Computed properties of SnPb4S4Se (R3m)

This crystal was modelled from SnGe4S4Se (R3m; itself made from SnGe4SeTe4 by substitution) by replacing Ge by Pb.

VASP relaxed the cell in rev-vdW-DF2, with PBE PAW potentials (S, Se, Sn_d, Pb_d), a 500 eV cutoff, Gaussian smearing of 0.1 eV.

Computing times, on virtual CPUs of a shared server
Method | k-points | One run
rev-vdW-DF2 (VASP) | 8×8×8 | 3 min on 12 CPUs
One run is the wall time to compute the 10-atom cell from scratch, at fixed geometry with those k-points, plus any analysis of its bands, orbitals and charges, which differs between methods.

Spin-orbit coupling is left out of the properties listed below, though the crystal holds Pb. The formation energy's elemental references include the S8 molecule.

The crystal is trigonal (R3m). Its primitive cell in extended XYZ format, in Å:
10
Lattice="2.1124 3.6587 0 -2.1124 3.6587 0 0 -2.4391 17.2471" pbc="T T T"
S 0 2.439 8.685
S 0 4.878 12.118
S 0 0 15.552
S 0 4.878 1.744
Pb 0 4.878 6.972
Pb 0 0 10.402
Pb 0 2.439 13.833
Pb 0 0 0.016
Se 0 0 5.112
Sn 0 2.439 3.357

Sn has 3 S at 2.92 and 3 Se at 3.01 Å.

Band gap (eV): rev-vdW-DF2 gives 0.18
Formation energy (eV/atom): rev-vdW-DF2 gives −0.622
Volume per atom (Å³): rev-vdW-DF2 gives 26.66

The rev-vdW-DF2 gap is so narrow that the bands may be crossed or inverted.